Magnetic moments of Zn2V2O7 (C2/c)

The starting structure is Materials Project mp-17458.

Method
VASP relaxed the atoms and the lattice in PBE+U, with PBE PAW potentials (O, V_pv, Zn), a 520 eV cutoff, Gaussian smearing of 0.05 eV, U = 3.25 eV on V d and 4×4×3 k-points along the computed cell's own vectors. r2SCAN was run once at that geometry, with no U, from the same starting spins. The spins are collinear and spin–orbit coupling is left out, so no moment has an orbital part. An atom's moment is the part within a sphere round it, so the atoms' moments needn't add up to the cell's.

Computing times, on virtual CPUs of a shared Intel Xeon server
Method | k-points | Work | Runs | Total CPU time
PBE+U (VASP) | 4×4×3 | 1 cell of 22 atoms, relaxed | 4 | 1.8 h
r2SCAN (VASP) | 4×4×3 | 1 cell of 22 atoms, fixed geometry | 1 | 73 min
A total includes any relaxation, mostly from another method's geometry, and further runs for band edges, spin states, other properties or references, whose cells and meshes can differ.

The PBE+U formation energy is against the pure elements, each relaxed by the same method but with no U on V. It includes the fitted corrections of Wang et al. (2021) that the Materials Project uses: −0.687 eV for each O and −1.700 eV for each V. In a test on known compounds, such values lay typically 0.05 eV per atom from measured enthalpies, and over 0.18 in one case of ten. It doesn't show whether the crystal is stable against other compounds.

Structure
The crystal is monoclinic (C2/c). Its 22-atom cell in POSCAR format:
Zn2V2O7
1.0
3.8564 -4.1988 0.0129
3.8564 4.1988 0.0129
-3.8056 0 9.552
O V Zn
14 4 4
Direct
0.3123 0.1463 0.6185
0.8537 0.6877 0.8815
0.6877 0.8537 0.3815
0.1463 0.3123 0.1185
0.5131 0.7099 0.6029
0.2901 0.4869 0.8971
0.4869 0.2901 0.3971
0.7099 0.5131 0.1029
0.1814 0.8186 0.25
0.8186 0.1814 0.75
0.9898 0.4517 0.3632
0.5483 0.0102 0.1368
0.0102 0.5483 0.6368
0.4517 0.9898 0.8632
0.5181 0.0045 0.7073
0.9955 0.4819 0.7927
0.4819 0.9955 0.2927
0.0045 0.5181 0.2073
0.4053 0.2524 0.0227
0.7476 0.5947 0.4773
0.5947 0.7476 0.9773
0.2524 0.4053 0.5227

Spin moments in μB, in the same order of atoms:
PBE+U: 0.00 0.00 0.00 0.00 0.00 0.00 0.00 0.00 0.00 0.00 0.00 0.00 0.00 0.00 0.00 0.00 0.00 0.00 0.00 0.00 0.00 0.00
r2SCAN: 0.00 0.00 0.00 0.00 0.00 0.00 0.00 0.00 0.00 0.00 0.00 0.00 0.00 0.00 0.00 0.00 0.00 0.00 0.00 0.00 0.00 0.00

Results
Property | Method and value
Net spin moment of the 22-atom cell | PBE+U gives 0.00 μB, r2SCAN gives 0.00 μB
Formation energy | PBE+U gives −2.169 eV/atom
Volume | PBE+U gives 14.08 Å³ per atom

In PBE+U the state given has no atom with a moment of 0.1 μB or more, and a gap at the computed k-points. Its spins started with sizes of 3 μB on V. The crystal was first relaxed from a start with parallel spins, and two other patterns of signs were then tried at that geometry. Both ended with much the same moments as the first. An order that wasn't tried may lie lower. The relaxation kept the symmetry of the atoms and their starting spins. Any distortions of under 0.02 Å were then averaged out.